Relaxed structures: Nb2V3Fe

Biaxial strain was applied to Nb2V3Fe in the (0001) plane. Positive strain is tensile. Indices refer to the conventional cell of the ordered crystal (R-3m). On the cubic axes of the simpler crystal in which V and Fe aren't told apart, (0001) is of the type {111}. The atoms and the rest of the lattice relaxed, so that the only stress is the imposed one.

Nb2V3Fe (R-3m), relaxed in MS1 (VASP):
{"group": "R-3m", "cell": {"a": 5.044, "c": 11.79}, "sites": [["Fe", "3a", 0, 0, 0], ["Nb", "6c", 0, 0, 0.374], ["V", "9d", 0, 0.5, 0.5]]}

Nb2V3Fe (R-3m), relaxed in HSE06 (our DFT code):
{"group": "R-3m", "cell": {"a": 5.044, "c": 11.654}, "sites": [["Fe", "3a", 0, 0, 0], ["Nb", "6c", 0, 0, 0.3746], ["V", "9d", 0, 0.5, 0.5]]}

Nb2V3Fe (R-3m), -3% biaxial strain in the (0001) plane, relaxed in r2SCAN (our DFT code):
{"group": "R-3m", "cell": {"a": 4.871, "c": 12.312}, "sites": [["Fe", "3a", 0, 0, 0], ["Nb", "6c", 0, 0, 0.3727], ["V", "9d", 0, 0.5, 0.5]]}

Nb2V3Fe (R-3m), -3% biaxial strain in the (0001) plane, relaxed in PBEsol (our DFT code):
{"group": "R-3m", "cell": {"a": 4.815, "c": 12.332}, "sites": [["Fe", "3a", 0, 0, 0], ["Nb", "6c", 0, 0, 0.3724], ["V", "9d", 0, 0.5, 0.5]]}

Nb2V3Fe (R-3m), -3% biaxial strain in the (0001) plane, relaxed in MS1 (VASP):
{"group": "R-3m", "cell": {"a": 4.893, "c": 12.209}, "sites": [["Fe", "3a", 0, 0, 0], ["Nb", "6c", 0, 0, 0.3729], ["V", "9d", 0, 0.5, 0.5]]}

Nb2V3Fe (R-3m), -3% biaxial strain in the (0001) plane, relaxed in HSE06 (our DFT code):
{"group": "R-3m", "cell": {"a": 4.892, "c": 12.019}, "sites": [["Fe", "3a", 0, 0, 0], ["Nb", "6c", 0, 0, 0.3736], ["V", "9d", 0, 0.5, 0.5]]}

Nb2V3Fe (R-3m), -1.5% biaxial strain in the (0001) plane, relaxed in r2SCAN (our DFT code):
{"group": "R-3m", "cell": {"a": 4.946, "c": 12.114}, "sites": [["Fe", "3a", 0, 0, 0], ["Nb", "6c", 0, 0, 0.3732], ["V", "9d", 0, 0.5, 0.5]]}

Nb2V3Fe (R-3m), -1.5% biaxial strain in the (0001) plane, relaxed in PBEsol (our DFT code):
{"group": "R-3m", "cell": {"a": 4.889, "c": 12.131}, "sites": [["Fe", "3a", 0, 0, 0], ["Nb", "6c", 0, 0, 0.3729], ["V", "9d", 0, 0.5, 0.5]]}

Nb2V3Fe (R-3m), -1.5% biaxial strain in the (0001) plane, relaxed in MS1 (VASP):
{"group": "R-3m", "cell": {"a": 4.969, "c": 12.003}, "sites": [["Fe", "3a", 0, 0, 0], ["Nb", "6c", 0, 0, 0.3734], ["V", "9d", 0, 0.5, 0.5]]}

Nb2V3Fe (R-3m), -1.5% biaxial strain in the (0001) plane, relaxed in HSE06 (our DFT code):
{"group": "R-3m", "cell": {"a": 4.968, "c": 11.834}, "sites": [["Fe", "3a", 0, 0, 0], ["Nb", "6c", 0, 0, 0.3741], ["V", "9d", 0, 0.5, 0.5]]}

Nb2V3Fe (R-3m), +1.5% biaxial strain in the (0001) plane, relaxed in r2SCAN (our DFT code):
{"group": "R-3m", "cell": {"a": 5.097, "c": 11.726}, "sites": [["Fe", "3a", 0, 0, 0], ["Nb", "6c", 0, 0, 0.3742], ["V", "9d", 0, 0.5, 0.5]]}

Nb2V3Fe (R-3m), +1.5% biaxial strain in the (0001) plane, relaxed in PBEsol (our DFT code):
{"group": "R-3m", "cell": {"a": 5.038, "c": 11.736}, "sites": [["Fe", "3a", 0, 0, 0], ["Nb", "6c", 0, 0, 0.3739], ["V", "9d", 0, 0.5, 0.5]]}

Nb2V3Fe (R-3m), +1.5% biaxial strain in the (0001) plane, relaxed in MS1 (VASP):
{"group": "R-3m", "cell": {"a": 5.12, "c": 11.584}, "sites": [["Fe", "3a", 0, 0, 0], ["Nb", "6c", 0, 0, 0.3744], ["V", "9d", 0, 0.5, 0.5]]}

Nb2V3Fe (R-3m), +1.5% biaxial strain in the (0001) plane, relaxed in HSE06 (our DFT code):
{"group": "R-3m", "cell": {"a": 5.119, "c": 11.477}, "sites": [["Fe", "3a", 0, 0, 0], ["Nb", "6c", 0, 0, 0.3748], ["V", "9d", 0, 0.5, 0.5]]}

Nb2V3Fe (R-3m), +3% biaxial strain in the (0001) plane, relaxed in r2SCAN (our DFT code):
{"group": "R-3m", "cell": {"a": 5.172, "c": 11.532}, "sites": [["Fe", "3a", 0, 0, 0], ["Nb", "6c", 0, 0, 0.3746], ["V", "9d", 0, 0.5, 0.5]]}

Nb2V3Fe (R-3m), +3% biaxial strain in the (0001) plane, relaxed in PBEsol (our DFT code):
{"group": "R-3m", "cell": {"a": 5.113, "c": 11.535}, "sites": [["Fe", "3a", 0, 0, 0], ["Nb", "6c", 0, 0, 0.3744], ["V", "9d", 0, 0.5, 0.5]]}

Nb2V3Fe (R-3m), +3% biaxial strain in the (0001) plane, relaxed in MS1 (VASP):
{"group": "R-3m", "cell": {"a": 5.196, "c": 11.391}, "sites": [["Fe", "3a", 0, 0, 0], ["Nb", "6c", 0, 0, 0.3747], ["V", "9d", 0, 0.5, 0.5]]}

Nb2V3Fe (R-3m), +3% biaxial strain in the (0001) plane, relaxed in HSE06 (our DFT code):
{"group": "R-3m", "cell": {"a": 5.195, "c": 11.302}, "sites": [["Fe", "3a", 0, 0, 0], ["Nb", "6c", 0, 0, 0.3748], ["V", "9d", 0, 0.5, 0.5]]}

Nb2V3Fe (R-3m), +3% biaxial strain in the (0001) plane, other dimensions held, relaxed in r2SCAN (our DFT code):
{"group": "R-3m", "cell": {"a": 5.172, "c": 11.92}, "sites": [["Fe", "3a", 0, 0, 0], ["Nb", "6c", 0, 0, 0.3741], ["V", "9d", 0, 0.5, 0.5]]}

Nb2V3Fe (R-3m), +3% biaxial strain in the (0001) plane, other dimensions held, relaxed in PBEsol (our DFT code):
{"group": "R-3m", "cell": {"a": 5.113, "c": 11.933}, "sites": [["Fe", "3a", 0, 0, 0], ["Nb", "6c", 0, 0, 0.3738], ["V", "9d", 0, 0.5, 0.5]]}

Nb2V3Fe (R-3m), +3% biaxial strain in the (0001) plane, other dimensions held, relaxed in MS1 (VASP):
{"group": "R-3m", "cell": {"a": 5.196, "c": 11.79}, "sites": [["Fe", "3a", 0, 0, 0], ["Nb", "6c", 0, 0, 0.3744], ["V", "9d", 0, 0.5, 0.5]]}

Nb2V3Fe (R-3m), +3% biaxial strain in the (0001) plane, other dimensions held, relaxed in HSE06 (our DFT code):
{"group": "R-3m", "cell": {"a": 5.195, "c": 11.654}, "sites": [["Fe", "3a", 0, 0, 0], ["Nb", "6c", 0, 0, 0.3749], ["V", "9d", 0, 0.5, 0.5]]}
